Relaxed structures: ZrS2

In a sheet of ZrS2, one S atom in 24 was replaced by Se, Br or Bi. All runs used one cell of 36 atoms, in which the atoms and the in-plane lattice relaxed.

Se substituting for S in a sheet of ZrS2, 1 in 24, relaxed in PBEsol (VASP):
36
Lattice="10.9102 6.299 0 -10.9102 6.299 0 0 0 16.1946" pbc="T T F"
Se 1.818 1.05 6.457
S -3.637 4.199 6.657
S -0.007 4.209 6.654
S 3.644 4.209 6.654
S 7.274 4.199 6.657
S -1.818 7.349 6.656
S 1.818 7.349 6.657
S 5.455 7.349 6.656
S -5.444 7.35 6.654
S 9.08 7.35 6.654
S -0.004 10.488 6.654
S 3.641 10.488 6.654
Zr -1.82 3.15 8.099
Zr 1.818 3.168 8.104
Zr 5.457 3.15 8.099
Zr -7.257 6.29 8.104
Zr -3.633 6.3 8.106
Zr -0.002 6.302 8.106
Zr 3.639 6.302 8.106
Zr 7.27 6.3 8.106
Zr 10.894 6.29 8.104
Zr -1.819 9.445 8.106
Zr 1.818 9.447 8.099
Zr 5.456 9.445 8.106
S 0.011 2.093 9.537
S 3.626 2.093 9.537
S -9.092 5.262 9.537
S -3.633 2.099 9.554
S -5.449 5.246 9.552
S -1.816 5.247 9.554
S 5.453 5.247 9.554
S 9.086 5.246 9.552
S 1.818 5.256 9.552
S -3.64 8.398 9.554
S 0.001 8.402 9.554
S 3.636 8.402 9.554

Br substituting for S in a sheet of ZrS2, 1 in 24, relaxed in PBEsol (VASP):
36
Lattice="10.8832 6.2834 0 -10.8832 6.2834 0 0 0 16.1946" pbc="T T F"
Br 1.814 1.047 6.428
S -3.608 4.178 6.632
S 7.236 4.178 6.632
S -1.814 7.331 6.604
S 5.442 7.331 6.604
S 1.814 7.353 6.632
S -7.241 4.205 6.656
S 0.021 4.193 6.656
S 3.606 4.193 6.656
S -5.449 7.31 6.656
S 9.077 7.31 6.656
S -0.014 10.489 6.656
Zr -1.806 3.137 8.103
Zr 5.433 3.137 8.103
Zr -3.594 6.275 8.082
Zr -0.009 6.317 8.082
Zr 3.637 6.317 8.082
Zr 7.222 6.275 8.082
Zr -1.838 9.4 8.082
Zr 1.814 9.435 8.103
Zr 5.466 9.4 8.082
Zr 1.814 3.268 8.181
Zr -7.146 6.22 8.181
Zr 10.773 6.22 8.181
S 0.026 2.079 9.538
S 3.602 2.079 9.538
S -9.069 5.266 9.538
S -5.402 5.213 9.589
S -1.807 5.239 9.552
S 5.435 5.239 9.552
S 9.029 5.213 9.589
S 1.814 5.282 9.589
S -3.629 8.371 9.552
S -0.006 8.383 9.552
S 3.633 8.383 9.552
S 7.257 8.371 9.552

Bi substituting for S in a sheet of ZrS2, 1 in 24, spin-polarized, relaxed in PBEsol (VASP):
36
Lattice="10.8814 6.2824 0 -10.8814 6.2824 0 0 0 16.1946" pbc="T T F"
Bi 1.814 1.047 6.089
S -3.618 4.183 6.611
S 7.245 4.183 6.611
S -1.814 7.329 6.586
S 1.814 7.34 6.611
S 5.441 7.329 6.586
S -1.726 1.048 6.684
S 0.043 4.112 6.684
S 3.584 4.112 6.684
S -7.299 4.264 6.684
S -5.528 7.33 6.684
S 0.045 10.546 6.684
Zr -3.635 6.299 8.044
Zr -0.011 6.268 8.044
Zr 3.638 6.268 8.044
Zr 7.262 6.299 8.044
Zr -1.795 9.422 8.044
Zr 5.423 9.422 8.044
Zr -1.842 3.157 8.096
Zr 5.469 3.157 8.096
Zr 1.814 9.391 8.096
Zr 1.814 3.191 8.324
Zr -7.211 6.258 8.324
Zr 10.839 6.258 8.324
S -1.816 5.262 9.521
S 5.443 5.262 9.521
S -3.602 8.365 9.521
S -0.022 8.361 9.521
S 3.649 8.361 9.521
S 7.23 8.365 9.521
S -0.035 2.114 9.646
S 3.662 2.114 9.646
S -5.357 5.187 9.573
S 8.984 5.187 9.573
S 1.814 5.332 9.573
S 1.814 11.477 9.646
